Orthorhombic Sr3ZrHfTiO9 from first principles

This crystal was modelled from Sr3ZrTi2O9 (Cmmm; itself made from SrTiO3 by substitution) by replacing 50% of the Ti by Hf in an ordered pattern.

We optimised the atoms and lattice with plane-wave r2SCAN in VASP, keeping the symmetry. We then ran mBJ (VASP) on the result. For comparison we relaxed it with LDA (VASP).

Computing times, on virtual CPUs of a shared server
Method | k-points | One run
r2SCAN (VASP) | 5×5×7 | not given
r2SCAN (GPAW) | 5×5×7 | 61 min on 8 CPUs
LDA (VASP) | 5×5×7 | not given
mBJ (VASP) | 5×5×7 | not given
One run is the wall time to compute the 15-atom cell from scratch, at fixed geometry with those k-points, plus any analysis of its bands, orbitals and charges, which differs between methods.

A machine-learned potential finds that this structure, once disturbed, distorts and gains at least 11 meV per atom.

data_Sr3ZrHfTiO9
_symmetry_space_group_name_H-M 'Amm2'
_symmetry_Int_Tables_number 38
_cell_length_a 4.065
_cell_length_b 5.732
_cell_length_c 17.248
_cell_angle_alpha 90
_cell_angle_beta 90
_cell_angle_gamma 90
loop_
_atom_site_label
_atom_site_fract_x
_atom_site_fract_y
_atom_site_fract_z
O1 0.5 0.2602 0.2473
O2 0.5 0.2482 0.416
O3 0 0 0.324
O4 0.5 0.2624 0.0867
O5 0 0 0.0114
O6 0 0 0.6672
Hf1 0.5 0 0.3314
Ti1 0.5 0 0.6666
Sr1 0 0 0.8212
Sr2 0 0 0.5109
Sr3 0 0 0.1667
Zr1 0.5 0 0.0004

Property | r2SCAN | mBJ | LDA
Band gap (eV) | 3.04 | 3.59 | 2.56
Formation energy (eV/atom) | −3.597 | n/a | −3.671
Volume per atom (Å³) | 13.40 | n/a | 12.94
Harmonic-mean electron mass (m_e) | 0.797 | 1.116 | 0.638
Harmonic-mean hole mass (m_e) | 1.43 | 1.64 | 1.34

In r2SCAN the gap is indirect; the valence edge is mainly O p; the conduction edge is mainly Ti d.

At 0 K, the machine-learned potential MACE-MPA-0 finds it unstable, with imaginary vibration at the zone centre (down to 207i cm⁻¹).